Relaxed structures: Si4Ge3Sn

The amount of P in strained Si4Ge3Sn was varied, by putting it in place of one Si atom (next to 4 Ge) in cells of 32, 16 and 8 atoms. In each cell the atoms and the lattice normal to the strained plane relaxed.

Si4Ge3Sn (Pmm2), under +4.5% of biaxial strain in the (010) plane ({110} on the underlying cubic axes), relaxed in PBEsol (GPAW):
{"group": "Pmm2", "cell": {"a": 4.187, "b": 7.869, "c": 5.907}, "sites": [["Ge", "1c", 0.5, 0, 0.9988], ["Ge", "2g", 0, 0.2418, 0.4968], ["Si", "1a", 0, 0, 0.7617], ["Si", "1b", 0, 0.5, 0.7277], ["Si", "2h", 0.5, 0.2375, 0.2623], ["Sn", "1d", 0.5, 0.5, 0.9936]]}

Si4Ge3Sn (Pmm2), under +4.5% of biaxial strain in the (010) plane ({110} on the underlying cubic axes), relaxed in revTPSS (VASP):
{"group": "Pmm2", "cell": {"a": 4.187, "b": 7.9, "c": 5.907}, "sites": [["Ge", "1c", 0.5, 0, 0.999], ["Ge", "2g", 0, 0.2412, 0.4971], ["Si", "1a", 0, 0, 0.7622], ["Si", "1b", 0, 0.5, 0.7259], ["Si", "2h", 0.5, 0.2369, 0.2624], ["Sn", "1d", 0.5, 0.5, 0.9938]]}

Si4Ge3Sn (Pmm2), under +4.5% of biaxial strain in the (010) plane ({110} on the underlying cubic axes), relaxed in LDA (CP2K):
{"group": "Pmm2", "cell": {"a": 4.187, "b": 7.741, "c": 5.907}, "sites": [["Ge", "1c", 0.5, 0, 0.999], ["Ge", "2g", 0, 0.2421, 0.4963], ["Si", "1a", 0, 0, 0.7616], ["Si", "1b", 0, 0.5, 0.7293], ["Si", "2h", 0.5, 0.2379, 0.2625], ["Sn", "1d", 0.5, 0.5, 0.9925]]}

P substituting for Si (next to 4 Ge) in Si4Ge3Sn (Pmm2), under +4.5% of biaxial strain in the (010) plane ({110} on the underlying cubic axes), 6.25% P, relaxed in PBEsol (GPAW):
{"group": "Fmm2", "cell": {"a": 15.689, "b": 16.749, "c": 11.814}, "sites": [["Ge", "8c", 0, 0.1251, 0.9985], ["Ge", "8c", 0, 0.1275, 0.4993], ["Ge", "8d", 0.1204, 0, 0.2474], ["Ge", "8d", 0.1211, 0, 0.7481], ["Ge", "16e", 0.1208, 0.2495, 0.7481], ["P", "4a", 0, 0, 0.3815], ["Si", "4a", 0, 0, 0.8814], ["Si", "8b", 0.25, 0.25, 0.3638], ["Si", "8c", 0, 0.249, 0.8797], ["Si", "8d", 0.2495, 0, 0.3648], ["Si", "16e", 0.1175, 0.1258, 0.1318], ["Si", "16e", 0.1193, 0.1244, 0.6311], ["Sn", "16e", 0.2494, 0.1249, 0.9975]]}

P substituting for Si (next to 4 Ge) in Si4Ge3Sn (Pmm2), under +4.5% of biaxial strain in the (010) plane ({110} on the underlying cubic axes), 6.25% P, relaxed in LDA (CP2K):
{"group": "Fmm2", "cell": {"a": 15.453, "b": 16.749, "c": 11.814}, "sites": [["Ge", "8c", 0, 0.125, 0.9987], ["Ge", "8c", 0, 0.1284, 0.5], ["Ge", "8d", 0.1208, 0, 0.2471], ["Ge", "8d", 0.1213, 0, 0.7479], ["Ge", "16e", 0.1211, 0.2496, 0.7481], ["P", "4a", 0, 0, 0.3811], ["Si", "4a", 0, 0, 0.8813], ["Si", "8b", 0.25, 0.25, 0.3647], ["Si", "8c", 0, 0.2488, 0.8796], ["Si", "8d", 0.2494, 0, 0.3655], ["Si", "16e", 0.1179, 0.1257, 0.1315], ["Si", "16e", 0.1196, 0.1246, 0.6311], ["Sn", "16e", 0.2495, 0.1248, 0.9969]]}

P substituting for Si (next to 4 Ge) in Si4Ge3Sn (Pmm2), under +4.5% of biaxial strain in the (010) plane ({110} on the underlying cubic axes), 12.5% P, relaxed in PBEsol (GPAW):
16
Lattice="5.907 -4.1874 0 5.907 4.1874 0 0 0 7.866" pbc="T T T"
Ge 5.891 -2.132 0
P 4.498 0 0
Si 10.385 0 0
Ge 5.891 2.132 0
Si 7.457 -2.088 1.858
Ge 2.929 0 1.902
Ge 8.835 0 1.902
Si 7.457 2.088 1.858
Sn 5.889 -2.115 3.933
Si 4.332 0 3.933
Si 10.193 0 3.933
Sn 5.889 2.115 3.933
Si 7.457 -2.088 6.008
Ge 2.929 0 5.964
Ge 8.835 0 5.964
Si 7.457 2.088 6.008

P substituting for Si (next to 4 Ge) in Si4Ge3Sn (Pmm2), under +4.5% of biaxial strain in the (010) plane ({110} on the underlying cubic axes), 12.5% P, relaxed in LDA (CP2K):
16
Lattice="5.907 -4.1874 0 5.907 4.1874 0 0 0 7.7343" pbc="T T T"
Ge 5.9 -2.146 0
P 4.491 0 0
Si 10.387 0 0
Ge 5.9 2.146 0
Si 7.457 -2.091 1.833
Si 7.457 2.091 1.833
Ge 2.923 0 1.879
Ge 8.834 0 1.873
Sn 5.88 -2.113 3.867
Si 4.342 0 3.867
Si 10.202 0 3.867
Sn 5.88 2.113 3.867
Si 7.457 -2.091 5.901
Ge 2.923 0 5.856
Ge 8.834 0 5.862
Si 7.457 2.091 5.901

P substituting for Si (next to 4 Ge) in Si4Ge3Sn (Pmm2), under +4.5% of biaxial strain in the (010) plane ({110} on the underlying cubic axes), 25% P, relaxed in PBEsol (GPAW):
8
Lattice="0 -4.1874 0 -5.907 0 0 0 0 -7.789" pbc="T T T"
Si -4.347 -2.094 -5.959
Ge -2.996 0 -5.904
Sn -5.906 -2.094 -3.894
Si -1.581 0 -3.894
Ge -2.996 0 -1.885
Si -4.347 -2.094 -1.83
Ge -0.044 -2.094 0
P -1.411 0 0

P substituting for Si (next to 4 Ge) in Si4Ge3Sn (Pmm2), under +4.5% of biaxial strain in the (010) plane ({110} on the underlying cubic axes), 25% P, relaxed in revTPSS (VASP):
8
Lattice="0 -4.1874 0 -5.907 0 0 0 0 -7.8127" pbc="T T T"
Si -4.343 -2.094 -5.976
Ge -3.004 0 -5.92
Sn -0.004 -2.094 -3.906
Si -1.595 0 -3.906
Ge -3.004 0 -1.893
Si -4.343 -2.094 -1.836
Ge -0.028 -2.094 0
P -1.398 0 0

P substituting for Si (next to 4 Ge) in Si4Ge3Sn (Pmm2), under +4.5% of biaxial strain in the (010) plane ({110} on the underlying cubic axes), 25% P, relaxed in LDA (CP2K):
8
Lattice="0 -4.1874 0 -5.907 0 0 0 0 -7.6611" pbc="T T T"
Si -4.348 -2.094 -5.853
Ge -3.002 0 -5.799
Sn -0.008 -2.094 -3.831
Si -1.57 0 -3.831
Ge -3.002 0 -1.862
Si -4.348 -2.094 -1.808
Ge -0.032 -2.094 0
P -1.411 0 0
